Relaxed structures from a DFT study of Cr on Nb's site in Nb2O5 (C2/c)

They can include metastable forms and reference structures, such as a clean host or a free molecule. Learned potentials proposed many of the starting structures, and made any amorphous part.

A periodic cell (CrNb19O50, charge +1), relaxed in r2SCAN:
70
Lattice="6.3972 -7.3394 0.0298 -7.8231 -2.4465 5.3619 -4.9713 -7.3394 -5.4214" pbc="T T T"
Nb -0.689 -13.488 -4.061
Nb -3.546 -11.037 -4.078
Cr -3.527 -6.145 -4.076
O -5.135 -6.748 -4.035
O -1.707 -15.029 -3.405
O -1.742 -10.134 -3.39
O 2.226 -12.046 -2.898
O -4.266 -9.515 -2.912
O -0.704 -12.501 -2.542
O -7.119 -10.069 -2.544
O -0.698 -7.613 -2.523
O -3.231 -11.869 -2.056
O 3.169 -9.446 -2
O -3.236 -6.969 -2.048
Nb -4.203 -13.36 -1.377
Nb 2.18 -11.021 -1.387
O 0.383 -10.275 -1.354
Nb -7.821 -8.536 -1.392
Nb -4.24 -8.491 -1.402
O -6.05 -7.799 -1.394
Nb -1.441 -6.089 -1.379
O 0.352 -5.348 -1.367
O -6.032 -12.738 -1.342
Nb -1.399 -10.944 -1.341
Nb 2.138 -6.069 -1.341
O -2.504 -14.348 -0.699
O -8.884 -11.843 -0.705
O -2.453 -9.423 -0.711
O 3.964 -6.979 -0.666
O -2.439 -4.527 -0.698
O -4.976 -10.069 -0.22
O 1.425 -7.59 -0.159
O -4.964 -5.194 -0.224
O 1.432 -2.667 -0.165
O -4.985 -15.039 -0.021
O -7.792 -14.412 0.135
O -1.463 -11.985 0.156
O -7.883 -9.511 0.155
O -1.442 -7.062 0.163
O -1.414 -2.154 0.198
O -3.976 -12.627 0.663
O -3.955 -7.71 0.662
O 2.491 -5.239 0.715
O -3.945 -2.81 0.656
O -10.465 -9.962 0.773
O -6.752 -11.783 1.345
Nb -8.498 -11.071 1.322
Nb -4.946 -11.03 1.315
O -0.356 -9.328 1.327
Nb -2.138 -8.598 1.34
Nb 1.435 -8.615 1.345
O -6.769 -6.896 1.297
Nb -8.567 -6.198 1.316
Nb -4.978 -6.179 1.306
O -0.352 -4.438 1.344
Nb -2.145 -3.717 1.334
O -9.633 -7.735 1.929
O -3.166 -10.152 1.979
O -3.185 -5.243 2.003
O -5.685 -9.518 2.497
O -5.734 -4.607 2.451
O 0.709 -7.106 2.579
O -8.546 -5.191 2.835
O -2.148 -7.597 2.865
O -4.668 -6.965 3.371
O -4.666 -2.092 3.368
Nb -2.865 -10.985 4.036
O -1.085 -10.236 4.034
Nb -2.866 -6.06 4.033
Nb -5.705 -3.635 3.965

A periodic cell (CrNb19O50, charge -1, atomic moments summing to 1.8 μB), relaxed in r2SCAN:
70
Lattice="6.3972 -7.3394 0.0298 -7.8231 -2.4465 5.3619 -4.9713 -7.3394 -5.4214" pbc="T T T"
Nb -0.591 -13.545 -4.058
Nb -3.534 -11.089 -4.067
O -5.209 -6.785 -4.062
Cr -3.484 -6.049 -3.993
O -1.705 -15.057 -3.414
O -1.764 -10.147 -3.388
O 2.18 -11.986 -2.91
O -4.278 -9.537 -2.89
O -7.095 -10.074 -2.553
O -0.706 -12.511 -2.535
O -0.699 -7.61 -2.515
O -3.225 -6.97 -2.087
O -3.259 -11.915 -2.01
O 3.149 -9.43 -2.004
Nb -1.431 -11.002 -1.378
Nb 2.142 -10.998 -1.377
O 0.353 -10.269 -1.364
Nb -7.801 -8.523 -1.403
Nb -4.227 -8.502 -1.402
O -6.027 -7.781 -1.401
Nb -1.445 -6.081 -1.377
O 0.35 -5.345 -1.36
Nb -4.255 -13.473 -1.321
O -6.034 -12.727 -1.339
Nb 2.136 -6.063 -1.318
O -2.44 -14.328 -0.698
O -8.854 -11.873 -0.735
O -2.45 -9.427 -0.717
O 3.961 -6.975 -0.655
O -2.454 -4.531 -0.711
O -4.981 -10.037 -0.206
O 1.425 -7.616 -0.177
O -4.977 -5.169 -0.206
O 1.416 -2.721 -0.153
O -4.903 -15.029 -0.115
O -7.823 -14.405 0.145
O -7.801 -9.492 0.136
O -1.436 -11.966 0.173
O -1.442 -7.058 0.157
O -1.427 -2.163 0.175
O -10.354 -10.107 0.64
O -3.958 -12.583 0.693
O -3.954 -7.678 0.673
O 2.458 -5.261 0.697
O -3.948 -2.812 0.651
O -6.804 -11.736 1.285
Nb -8.642 -11.001 1.291
Nb -5.027 -11.044 1.309
O -0.359 -9.313 1.332
Nb -2.161 -8.615 1.336
O -6.762 -6.878 1.318
Nb -8.565 -6.169 1.314
Nb -4.988 -6.137 1.344
O -0.369 -4.45 1.332
Nb -2.147 -3.719 1.331
Nb 1.439 -8.603 1.358
O -9.575 -7.711 1.934
O -3.174 -10.142 1.992
O -3.162 -5.25 1.999
O -5.679 -9.516 2.516
O 0.717 -7.091 2.535
O -5.68 -4.618 2.544
O -2.139 -7.606 2.856
O -8.538 -5.18 2.85
O -4.658 -6.985 3.37
O -4.65 -2.09 3.362
Nb -2.876 -10.978 4.022
O -1.098 -10.23 4.012
Nb -2.865 -6.069 4.044
Nb -5.709 -3.578 4.073

A periodic cell (CrNb19O50, charge -3), relaxed in r2SCAN:
70
Lattice="6.3972 -7.3394 0.0298 -7.8231 -2.4465 5.3619 -4.9713 -7.3394 -5.4214" pbc="T T T"
Nb -0.569 -13.534 -4.094
O -5.203 -6.754 -4.074
Nb -3.539 -11.111 -4.022
Cr -3.491 -6.065 -3.941
O -1.699 -15.053 -3.412
O -1.777 -10.132 -3.397
O 2.221 -11.987 -2.883
O -4.291 -9.525 -2.879
O -7.087 -10.062 -2.555
O -0.691 -12.518 -2.534
O -0.682 -7.594 -2.519
O -3.205 -6.965 -2.082
O -3.249 -11.9 -2.018
O 3.163 -9.397 -2.015
O -6.041 -12.672 -1.361
Nb -1.465 -11.046 -1.4
Nb 2.116 -10.987 -1.361
O 0.332 -10.276 -1.41
Nb -7.803 -8.506 -1.408
Nb -4.221 -8.496 -1.385
O -6.015 -7.776 -1.387
Nb -1.447 -6.065 -1.393
O 0.354 -5.327 -1.358
Nb 2.131 -6.056 -1.321
Nb -4.314 -13.558 -1.245
O -2.408 -14.302 -0.699
O -8.842 -11.862 -0.735
O -2.441 -9.41 -0.707
O 3.951 -6.963 -0.674
O -2.446 -4.522 -0.706
O -4.968 -10.025 -0.192
O 1.427 -7.613 -0.196
O -4.981 -5.159 -0.2
O -4.905 -14.966 -0.11
O 1.423 -2.701 -0.111
O -7.816 -14.383 0.13
O -7.786 -9.48 0.131
O -1.426 -7.043 0.15
O -1.428 -11.955 0.19
O -1.417 -2.139 0.183
O -10.317 -10.084 0.64
O -3.948 -12.567 0.697
O -3.94 -7.657 0.674
O 2.448 -5.259 0.687
O -3.937 -2.786 0.654
O -6.793 -11.726 1.272
Nb -8.638 -10.989 1.283
Nb -5.019 -11.044 1.327
O -0.35 -9.309 1.328
Nb -2.138 -8.61 1.312
O -6.756 -6.875 1.33
Nb -8.563 -6.163 1.32
O -0.383 -4.433 1.319
Nb -2.163 -3.693 1.318
Nb 1.446 -8.553 1.385
Nb -4.997 -6.12 1.363
O -9.558 -7.693 1.943
O -3.161 -10.127 1.984
O -3.162 -5.237 2
O -5.682 -9.494 2.498
O 0.72 -7.084 2.516
O -5.666 -4.608 2.562
O -2.131 -7.59 2.841
O -8.522 -5.171 2.867
O -4.658 -6.975 3.376
O -4.639 -2.086 3.37
Nb -2.876 -10.975 4.015
O -1.097 -10.213 4.005
Nb -2.845 -6.046 4.021
Nb -5.718 -3.57 4.122

A periodic cell (CrNb19O50, charge -3, atomic moments summing to 3.7 μB), relaxed in r2SCAN:
70
Lattice="6.3972 -7.3394 0.0298 -7.8231 -2.4465 5.3619 -4.9713 -7.3394 -5.4214" pbc="T T T"
Nb -0.566 -13.55 -4.082
O -5.239 -6.833 -4.084
Nb -3.543 -11.119 -4.037
Cr -3.462 -6.113 -3.907
O -1.697 -15.056 -3.418
O -1.757 -10.146 -3.397
O 2.164 -11.972 -2.893
O -4.282 -9.534 -2.888
O -7.089 -10.063 -2.561
O -0.685 -12.525 -2.538
O -0.705 -7.605 -2.51
O -3.233 -6.971 -2.053
O -3.244 -11.904 -2.025
O 3.149 -9.419 -2.011
O -6.048 -12.659 -1.384
Nb -1.494 -11.058 -1.389
Nb 2.098 -10.983 -1.381
O 0.312 -10.286 -1.384
Nb -7.809 -8.517 -1.398
Nb -4.235 -8.511 -1.387
O -6.029 -7.784 -1.392
Nb -1.448 -6.058 -1.376
Nb 2.144 -6.059 -1.317
O 0.357 -5.355 -1.349
Nb -4.345 -13.596 -1.241
O -2.4 -14.302 -0.702
O -8.845 -11.871 -0.735
O -2.452 -9.43 -0.71
O 3.968 -6.968 -0.668
O -2.472 -4.521 -0.708
O -4.94 -14.977 -0.166
O -4.98 -10.036 -0.199
O 1.441 -7.622 -0.19
O -4.987 -5.164 -0.202
O 1.421 -2.722 -0.135
O -7.81 -14.391 0.133
O -7.787 -9.49 0.141
O -1.428 -11.954 0.203
O -1.434 -7.048 0.159
O -1.435 -2.157 0.164
O -10.323 -10.13 0.624
O -3.951 -12.58 0.68
O -3.946 -7.677 0.668
O 2.464 -5.263 0.684
O -3.96 -2.811 0.656
O -6.795 -11.738 1.292
Nb -5.021 -11.051 1.321
Nb -8.64 -11.004 1.299
O -0.356 -9.301 1.323
Nb -2.153 -8.609 1.313
O -6.758 -6.88 1.338
Nb -8.55 -6.185 1.312
O -0.377 -4.446 1.307
Nb -2.155 -3.696 1.314
Nb 1.441 -8.58 1.373
Nb -4.977 -6.124 1.355
O -9.558 -7.708 1.947
O -3.181 -10.142 1.994
O -3.164 -5.239 1.993
O -5.68 -9.507 2.504
O 0.722 -7.081 2.518
O -5.676 -4.624 2.553
O -2.128 -7.595 2.843
O -8.534 -5.184 2.854
O -4.638 -6.981 3.361
O -4.636 -2.086 3.36
Nb -2.874 -10.978 3.997
O -1.09 -10.238 4.003
Nb -2.848 -6.055 4.025
Nb -5.707 -3.586 4.104

A periodic cell (CrNb19O50, charge -2, atomic moments summing to 2.7 μB), relaxed in r2SCAN:
70
Lattice="6.3972 -7.3394 0.0298 -7.8231 -2.4465 5.3619 -4.9713 -7.3394 -5.4214" pbc="T T T"
Nb -0.564 -13.55 -4.078
O -5.239 -6.829 -4.084
Nb -3.54 -11.12 -4.036
Cr -3.461 -6.112 -3.909
O -1.7 -15.061 -3.419
O -1.761 -10.142 -3.4
O 2.168 -11.971 -2.891
O -4.286 -9.532 -2.888
O -7.092 -10.068 -2.561
O -0.685 -12.524 -2.539
O -0.698 -7.602 -2.514
O -3.224 -6.967 -2.053
O -3.242 -11.902 -2.024
O 3.149 -9.414 -2.008
O -6.049 -12.66 -1.38
Nb -1.496 -11.059 -1.39
Nb 2.096 -10.979 -1.385
O 0.317 -10.282 -1.393
Nb -7.809 -8.513 -1.399
Nb -4.23 -8.511 -1.393
O -6.024 -7.788 -1.386
Nb -1.447 -6.064 -1.37
O 0.354 -5.342 -1.358
Nb 2.139 -6.055 -1.325
Nb -4.341 -13.6 -1.24
O -2.396 -14.302 -0.702
O -8.844 -11.871 -0.74
O -2.451 -9.426 -0.708
O 3.96 -6.973 -0.674
O -2.458 -4.524 -0.713
O -4.937 -14.975 -0.164
O -4.977 -10.035 -0.199
O 1.429 -7.62 -0.193
O -4.982 -5.162 -0.202
O 1.424 -2.721 -0.127
O -7.818 -14.395 0.132
O -7.789 -9.491 0.134
O -1.423 -11.954 0.199
O -1.433 -7.052 0.159
O -1.429 -2.157 0.172
O -10.324 -10.132 0.62
O -3.948 -12.577 0.687
O -3.948 -7.673 0.678
O 2.45 -5.266 0.681
O -3.952 -2.805 0.658
O -6.795 -11.74 1.28
Nb -5.027 -11.052 1.315
Nb -8.643 -11.001 1.298
O -0.351 -9.31 1.334
Nb -2.148 -8.621 1.324
O -6.754 -6.883 1.331
Nb -8.557 -6.177 1.315
Nb -4.986 -6.131 1.346
O -0.381 -4.444 1.311
Nb -2.16 -3.706 1.324
Nb 1.443 -8.573 1.366
O -9.549 -7.701 1.945
O -3.168 -10.141 1.988
O -3.166 -5.247 1.993
O -5.677 -9.508 2.505
O 0.726 -7.085 2.519
O -5.675 -4.624 2.553
O -2.132 -7.598 2.842
O -8.535 -5.18 2.853
O -4.654 -6.982 3.365
O -4.644 -2.094 3.367
Nb -2.877 -10.982 4.014
O -1.098 -10.235 4.003
Nb -2.844 -6.051 4.032
Nb -5.711 -3.584 4.097

A periodic cell (CrNb19O50, atomic moments summing to 0.9 μB), relaxed in r2SCAN:
70
Lattice="6.3972 -7.3394 0.0298 -7.8231 -2.4465 5.3619 -4.9713 -7.3394 -5.4214" pbc="T T T"
Nb -0.588 -13.537 -4.055
Nb -3.529 -11.061 -4.103
O -5.17 -6.81 -4.047
Cr -3.486 -6.088 -4.047
O -1.708 -15.036 -3.412
O -1.754 -10.138 -3.397
O 2.19 -12.039 -2.899
O -4.269 -9.519 -2.916
O -7.108 -10.067 -2.55
O -0.707 -12.499 -2.546
O -0.696 -7.616 -2.507
O -3.245 -11.865 -2.057
O -3.222 -6.964 -2.076
O 3.155 -9.444 -2.016
Nb -4.199 -13.361 -1.377
Nb -1.391 -10.955 -1.374
Nb 2.171 -11.018 -1.386
O 0.383 -10.262 -1.357
Nb -7.806 -8.522 -1.407
Nb -4.23 -8.496 -1.419
O -6.037 -7.782 -1.403
Nb -1.44 -6.09 -1.376
O 0.352 -5.343 -1.369
O -6.028 -12.744 -1.334
Nb 2.137 -6.059 -1.322
O -2.492 -14.331 -0.704
O -8.869 -11.859 -0.726
O -2.447 -9.419 -0.728
O 3.964 -6.979 -0.656
O -2.447 -4.528 -0.707
O -4.974 -10.05 -0.223
O 1.422 -7.596 -0.164
O -4.97 -5.175 -0.212
O 1.413 -2.707 -0.194
O -4.947 -15.051 -0.031
O -7.803 -14.418 0.137
O -1.467 -11.972 0.145
O -7.831 -9.483 0.138
O -1.441 -7.054 0.164
O -1.421 -2.165 0.172
O -3.989 -12.618 0.667
O -10.407 -10.066 0.687
O -3.953 -7.688 0.664
O 2.476 -5.245 0.696
O -3.946 -2.808 0.654
O -6.805 -11.723 1.294
Nb -8.616 -10.998 1.296
Nb -5.014 -11.035 1.304
O -0.357 -9.313 1.323
Nb -2.157 -8.61 1.338
Nb 1.44 -8.611 1.35
O -6.766 -6.876 1.3
Nb -8.568 -6.182 1.305
Nb -4.982 -6.154 1.329
O -0.357 -4.44 1.345
Nb -2.14 -3.718 1.332
O -9.598 -7.732 1.924
O -3.177 -10.149 1.976
O -3.165 -5.246 1.999
O -5.677 -9.516 2.512
O -5.694 -4.607 2.507
O 0.704 -7.099 2.573
O -8.548 -5.183 2.829
O -2.145 -7.604 2.859
O -4.659 -6.973 3.367
O -4.659 -2.08 3.366
Nb -2.877 -10.979 4.02
O -1.101 -10.226 4.005
Nb -2.867 -6.062 4.042
Nb -5.714 -3.591 4.029

A periodic cell (CrNb47O120, charge +1), relaxed in r2SCAN:
168
Lattice="-12.7944 0 -0.0595 -3.5454 7.3394 -10.813 -3.5454 -7.3394 -10.813" pbc="T T T"
O -17.55 -0.176 -20.842
O -7.232 0.579 -20.23
O -10.198 -0.364 -19.652
O -12.74 0.293 -19.158
O -15.6 -0.285 -18.777
O -11.732 -2.075 -18.252
O -18.137 0.374 -18.308
O -14.559 1.99 -17.66
Nb -9.933 -1.179 -17.57
Nb -6.358 -1.15 -17.597
O -8.152 -0.442 -17.604
Nb -16.357 1.25 -17.645
Nb -12.772 1.28 -17.623
O -17.368 -2.082 -16.97
O -17.355 2.806 -16.971
O -10.965 0.361 -16.934
O -13.498 -0.268 -16.477
O -7.09 -2.713 -16.414
O -7.087 2.15 -16.429
O -16.341 0.279 -16.1
O -9.935 2.725 -16.058
O -9.922 -2.16 -16.037
O -12.452 -2.787 -15.56
O -12.467 2.085 -15.575
O -6.063 -0.36 -15.536
O -8.872 -4.423 -14.874
Nb -10.655 -3.707 -14.884
Nb -7.078 -3.7 -14.893
O -15.262 -1.976 -14.914
Nb -17.052 -1.258 -14.926
Nb -13.481 -1.238 -14.939
O -8.874 0.458 -14.877
Nb -10.653 1.188 -14.892
Nb -7.083 1.181 -14.885
O -15.27 2.902 -14.93
Nb -17.06 3.621 -14.935
Nb -13.482 3.616 -14.925
O -5.27 -2.81 -14.203
O -11.678 -0.356 -14.232
O -5.287 2.082 -14.214
O -11.705 4.552 -14.236
O -14.194 0.297 -13.764
O -14.25 5.194 -13.784
O -14.218 -4.65 -13.675
O -7.793 -2.165 -13.715
O -7.811 2.723 -13.722
O -17.048 -5.181 -13.394
O -17.045 -0.276 -13.39
O -10.673 2.188 -13.364
O -17.051 4.604 -13.395
O -10.663 -2.715 -13.35
O -13.191 -2.067 -12.888
O -13.192 2.833 -12.869
O -6.768 -4.535 -12.826
O -6.77 0.358 -12.834
O -6.782 5.246 -12.845
Nb -14.222 6.144 -12.255
Nb -11.362 -6.085 -12.198
Nb -7.776 -6.084 -12.19
O -9.582 -5.368 -12.158
Nb -14.132 -3.564 -12.208
Nb -4.96 -3.637 -12.173
O -15.96 -2.952 -12.173
Nb -11.336 -1.164 -12.185
Nb -7.772 -1.19 -12.177
O -9.566 -0.454 -12.16
Nb -14.196 1.267 -12.219
Nb -4.973 1.268 -12.163
O -15.979 1.991 -12.222
Nb -11.389 3.732 -12.198
Nb -7.807 3.706 -12.189
O -9.598 4.437 -12.189
Nb -4.978 6.141 -12.177
O -12.388 0.368 -11.554
O -12.435 -4.555 -11.53
O -5.982 -2.098 -11.508
O -5.997 2.809 -11.516
O -12.428 5.295 -11.51
O -14.904 -0.286 -11.06
O -8.503 -2.739 -11.02
O -8.515 2.172 -11.018
O -14.911 4.681 -11.018
O -8.504 7.056 -11.019
O -14.917 -5.259 -10.848
O -11.403 -2.191 -10.678
O -11.376 2.742 -10.671
O -11.425 -7.062 -10.645
O -4.906 -4.647 -10.638
O -4.965 0.277 -10.631
O -4.959 5.181 -10.624
O -13.909 -2.845 -10.169
O -13.889 2.097 -10.179
O -7.431 -5.26 -10.112
O -7.482 -0.363 -10.132
O -7.479 4.53 -10.14
Cr -14.885 -6.157 -9.523
Nb -5.644 -6.139 -9.474
O -10.295 -4.442 -9.5
Nb -12.101 -3.752 -9.49
Nb -8.506 -3.72 -9.485
O -3.898 -1.994 -9.459
Nb -14.914 -1.264 -9.518
Nb -5.683 -1.259 -9.458
O -10.3 0.468 -9.502
Nb -12.089 1.184 -9.504
Nb -8.509 1.182 -9.486
O -3.893 2.905 -9.476
Nb -14.909 3.637 -9.51
Nb -5.682 3.629 -9.465
O -10.269 5.341 -9.461
Nb -12.02 6.052 -9.487
Nb -8.461 6.085 -9.481
O -13.161 -5.289 -8.881
O -13.105 -0.367 -8.861
O -13.106 4.551 -8.852
O -6.699 -2.811 -8.813
O -6.704 2.085 -8.815
O -2.738 -4.706 -8.32
O -9.218 -2.175 -8.328
O -2.832 0.277 -8.304
O -9.224 2.725 -8.316
O -2.841 5.178 -8.298
O -12.089 -2.749 -7.969
O -12.084 2.176 -7.975
O -5.657 -5.184 -7.941
O -5.678 -0.281 -7.922
O -5.679 4.611 -7.93
O -14.601 -2.104 -7.495
O -14.602 2.816 -7.487
O -8.179 -4.528 -7.446
O -8.201 0.363 -7.442
Nb -2.801 -3.686 -6.814
Nb -6.392 -3.606 -6.768
O -4.593 -2.943 -6.805
Nb -12.806 -1.192 -6.815
Nb -9.231 -1.178 -6.798
O -11.017 -0.466 -6.818
Nb -6.4 1.272 -6.768
Nb -2.827 1.268 -6.769
O -4.613 1.992 -6.771
Nb -12.797 3.716 -6.8
Nb -9.22 3.722 -6.79
O -11.008 4.441 -6.799
O -13.823 0.356 -6.167
O -7.414 -2.074 -6.114
O -7.421 2.815 -6.11
O -9.938 -2.728 -5.639
O -3.552 -0.279 -5.61
O -9.948 2.195 -5.604
O -12.795 -2.17 -5.277
O -12.791 2.724 -5.274
O -6.399 0.292 -5.228
O -2.523 -2.822 -4.748
O -8.922 -0.351 -4.748
O -2.517 2.087 -4.731
O -5.335 -1.987 -4.083
Nb -7.114 -1.255 -4.079
Nb -3.533 -1.284 -4.09
O -11.727 0.454 -4.113
Nb -13.515 1.174 -4.116
Nb -9.945 1.188 -4.086
O -1.744 -0.373 -3.414
O -8.138 2.091 -3.399
O -4.252 0.273 -2.904
O -7.115 -0.28 -2.528
O -9.644 0.357 -2.029
O -12.456 -0.442 -1.405
O -2.432 0.357 -0.698

A periodic cell (CrNb47O120, charge -1, atomic moments summing to 1.8 μB), relaxed in r2SCAN:
168
Lattice="-12.7944 0 -0.0595 -3.5454 7.3394 -10.813 -3.5454 -7.3394 -10.813" pbc="T T T"
O -17.43 -0.327 -20.99
O -7.322 0.545 -20.256
O -10.224 -0.368 -19.632
O -12.77 0.289 -19.12
O -15.617 -0.278 -18.759
O -11.757 -2.079 -18.259
O -18.145 0.38 -18.346
Nb -9.954 -1.16 -17.6
Nb -6.366 -1.141 -17.615
O -8.164 -0.443 -17.596
Nb -16.358 1.265 -17.635
Nb -12.782 1.275 -17.586
O -14.572 1.997 -17.614
O -17.373 -2.067 -16.982
O -17.372 2.811 -16.968
O -10.98 0.366 -16.922
O -7.087 -2.705 -16.421
O -13.498 -0.275 -16.417
O -7.098 2.161 -16.426
O -9.949 -2.161 -16.069
O -16.359 0.288 -16.093
O -9.943 2.719 -16.045
O -12.466 -2.81 -15.563
O -6.077 -0.352 -15.546
O -12.477 2.103 -15.539
O -8.869 -4.429 -14.902
Nb -10.654 -3.705 -14.9
Nb -7.083 -3.697 -14.899
O -15.286 -1.99 -14.917
Nb -17.067 -1.257 -14.93
Nb -13.492 -1.279 -14.892
O -8.89 0.463 -14.88
Nb -10.683 1.188 -14.874
Nb -7.104 1.184 -14.886
O -15.28 2.911 -14.902
Nb -17.07 3.625 -14.926
Nb -13.504 3.663 -14.871
O -5.283 -2.803 -14.215
O -11.697 -0.366 -14.225
O -5.296 2.082 -14.212
O -11.674 4.532 -14.226
O -14.203 -4.638 -13.729
O -7.81 -2.169 -13.721
O -14.213 0.267 -13.733
O -7.812 2.728 -13.715
O -14.185 5.182 -13.682
O -17.046 -5.17 -13.395
O -10.654 -2.729 -13.359
O -17.058 -0.279 -13.391
O -17.06 4.607 -13.387
O -10.661 2.171 -13.342
O -6.768 -4.53 -12.844
O -13.191 -2.126 -12.844
O -6.789 0.357 -12.836
O -13.177 2.805 -12.846
O -6.782 5.254 -12.836
Nb -11.347 -6.076 -12.204
Nb -7.781 -6.071 -12.169
O -9.564 -5.34 -12.2
Nb -14.198 -3.699 -12.156
Nb -4.979 -3.634 -12.162
O -15.97 -2.945 -12.185
Nb -11.396 -1.207 -12.182
Nb -7.815 -1.189 -12.182
O -9.602 -0.476 -12.184
Nb -14.203 1.262 -12.205
Nb -4.986 1.262 -12.166
O -15.991 1.985 -12.216
Nb -11.382 3.727 -12.176
Nb -7.806 3.715 -12.179
O -9.589 4.44 -12.184
Nb -4.98 6.15 -12.169
Nb -14.213 6.228 -12.152
O -12.374 -4.538 -11.529
O -5.995 -2.085 -11.514
O -12.401 0.353 -11.533
O -6.003 2.809 -11.514
O -12.399 5.261 -11.538
O -14.828 -5.247 -10.952
O -8.512 -2.733 -11.02
O -14.921 -0.282 -11.046
O -8.524 2.163 -11.023
O -14.93 4.627 -11.041
O -8.509 7.07 -11.02
O -11.333 -7.04 -10.668
O -11.369 2.728 -10.65
O -4.959 -4.62 -10.635
O -11.365 -2.183 -10.647
O -4.975 0.277 -10.633
O -4.968 5.177 -10.626
O -13.893 2.083 -10.166
O -7.464 -5.256 -10.141
O -13.875 -2.804 -10.148
O -7.494 -0.365 -10.139
O -7.502 4.533 -10.137
Nb -5.557 -6.206 -9.463
O -10.291 -4.448 -9.488
Nb -12.086 -3.74 -9.481
Nb -8.492 -3.749 -9.497
O -3.903 -1.994 -9.462
Nb -14.909 -1.273 -9.514
Nb -5.691 -1.274 -9.469
O -10.303 0.455 -9.49
Nb -12.088 1.181 -9.495
Nb -8.516 1.178 -9.488
O -3.913 2.906 -9.467
Nb -14.919 3.63 -9.521
Nb -5.7 3.636 -9.466
O -10.329 5.41 -9.515
Nb -12.173 6.134 -9.513
Nb -8.542 6.083 -9.484
Cr -14.849 -6.058 -9.442
O -13.116 -5.273 -8.864
O -6.706 -2.812 -8.817
O -13.107 -0.362 -8.844
O -6.715 2.084 -8.821
O -13.12 4.537 -8.843
O -2.789 -4.625 -8.342
O -9.226 -2.181 -8.324
O -2.834 0.278 -8.297
O -9.237 2.728 -8.331
O -2.854 5.169 -8.301
O -12.079 -2.74 -7.95
O -12.083 2.172 -7.963
O -5.666 -5.177 -7.938
O -5.682 -0.278 -7.94
O -5.687 4.608 -7.927
O -14.601 -2.087 -7.475
O -14.607 2.811 -7.474
O -8.208 -4.534 -7.437
O -8.205 0.36 -7.445
Nb -6.386 -3.655 -6.78
Nb -2.822 -3.659 -6.808
O -4.609 -2.917 -6.783
Nb -12.795 -1.188 -6.803
Nb -9.217 -1.198 -6.797
O -11.009 -0.467 -6.801
Nb -6.404 1.265 -6.777
Nb -2.829 1.266 -6.766
O -4.616 1.99 -6.773
Nb -12.803 3.725 -6.813
Nb -9.23 3.715 -6.797
O -11.014 4.44 -6.797
O -13.821 0.361 -6.156
O -7.418 -2.096 -6.124
O -7.425 2.811 -6.131
O -9.953 -2.712 -5.607
O -3.553 -0.275 -5.603
O -9.944 2.172 -5.632
O -12.794 -2.166 -5.263
O -12.802 2.733 -5.28
O -6.392 0.278 -5.245
O -2.525 -2.808 -4.729
O -8.911 -0.359 -4.746
O -2.52 2.088 -4.726
O -5.326 -1.991 -4.077
Nb -7.115 -1.272 -4.084
Nb -3.54 -1.268 -4.075
O -11.725 0.459 -4.115
Nb -13.511 1.182 -4.115
Nb -9.937 1.185 -4.097
O -1.737 -0.362 -3.403
O -8.128 2.091 -3.44
O -4.241 0.273 -2.889
O -7.092 -0.277 -2.553
O -9.612 0.374 -2.058
O -12.46 -0.438 -1.434
O -2.424 0.364 -0.686
